Relaxed structures: FeO

In FeO, a fraction x of the Fe atoms was replaced by Mg. Every composition used one cell of 8 atoms with 4 of these sites, and the atoms and the lattice relaxed.

FeO (Fm-3m), spin-polarized, relaxed in mBEEF (VASP):
{"group": "Fm-3m", "cell": {"a": 4.276}, "sites": [["Fe", "4a", 0, 0, 0], ["O", "4b", 0, 0, 0.5]]}

MgFe3O4 (Pm-3m), spin-polarized, relaxed in PBEsol (VASP):
{"group": "Pm-3m", "cell": {"a": 4.245}, "sites": [["Fe", "3c", 0, 0.5, 0.5], ["Mg", "1a", 0, 0, 0], ["O", "1b", 0.5, 0.5, 0.5], ["O", "3d", 0, 0, 0.5]]}

MgFe3O4 (Pm-3m), spin-polarized, relaxed in mBEEF (VASP):
{"group": "Pm-3m", "cell": {"a": 4.269}, "sites": [["Fe", "3c", 0, 0.5, 0.5], ["Mg", "1a", 0, 0, 0], ["O", "1b", 0.5, 0.5, 0.5], ["O", "3d", 0, 0, 0.5]]}

MgFeO2 (P4/mmm), spin-polarized, relaxed in r2SCAN (VASP):
{"group": "P4/mmm", "cell": {"a": 2.984, "c": 4.291}, "sites": [["Fe", "1d", 0.5, 0.5, 0.5], ["Mg", "1a", 0, 0, 0], ["O", "1b", 0, 0, 0.5], ["O", "1c", 0.5, 0.5, 0]]}

MgFeO2 (P4/mmm), spin-polarized, relaxed in PBEsol (VASP):
{"group": "P4/mmm", "cell": {"a": 2.984, "c": 4.271}, "sites": [["Fe", "1d", 0.5, 0.5, 0.5], ["Mg", "1a", 0, 0, 0], ["O", "1b", 0, 0, 0.5], ["O", "1c", 0.5, 0.5, 0]]}

MgFeO2 (P4/mmm), spin-polarized, relaxed in mBEEF (VASP):
{"group": "P4/mmm", "cell": {"a": 2.987, "c": 4.297}, "sites": [["Fe", "1d", 0.5, 0.5, 0.5], ["Mg", "1a", 0, 0, 0], ["O", "1b", 0, 0, 0.5], ["O", "1c", 0.5, 0.5, 0]]}

Mg3FeO4 (Pm-3m), spin-polarized, relaxed in r2SCAN (VASP):
{"group": "Pm-3m", "cell": {"a": 4.223}, "sites": [["Fe", "1a", 0, 0, 0], ["Mg", "3c", 0, 0.5, 0.5], ["O", "1b", 0.5, 0.5, 0.5], ["O", "3d", 0, 0, 0.5]]}

Mg3FeO4 (Pm-3m), spin-polarized, relaxed in PBEsol (VASP):
{"group": "Pm-3m", "cell": {"a": 4.224}, "sites": [["Fe", "1a", 0, 0, 0], ["Mg", "3c", 0, 0.5, 0.5], ["O", "1b", 0.5, 0.5, 0.5], ["O", "3d", 0, 0, 0.5]]}

Mg3FeO4 (Pm-3m), spin-polarized, relaxed in mBEEF (VASP):
{"group": "Pm-3m", "cell": {"a": 4.226}, "sites": [["Fe", "1a", 0, 0, 0], ["Mg", "3c", 0, 0.5, 0.5], ["O", "1b", 0.5, 0.5, 0.5], ["O", "3d", 0, 0, 0.5]]}

MgO (Fm-3m), relaxed in r2SCAN (VASP):
{"group": "Fm-3m", "cell": {"a": 4.195}, "sites": [["Mg", "4a", 0, 0, 0], ["O", "4b", 0, 0, 0.5]]}

MgO (Fm-3m), relaxed in mBEEF (VASP):
{"group": "Fm-3m", "cell": {"a": 4.195}, "sites": [["Mg", "4a", 0, 0, 0], ["O", "4b", 0, 0, 0.5]]}
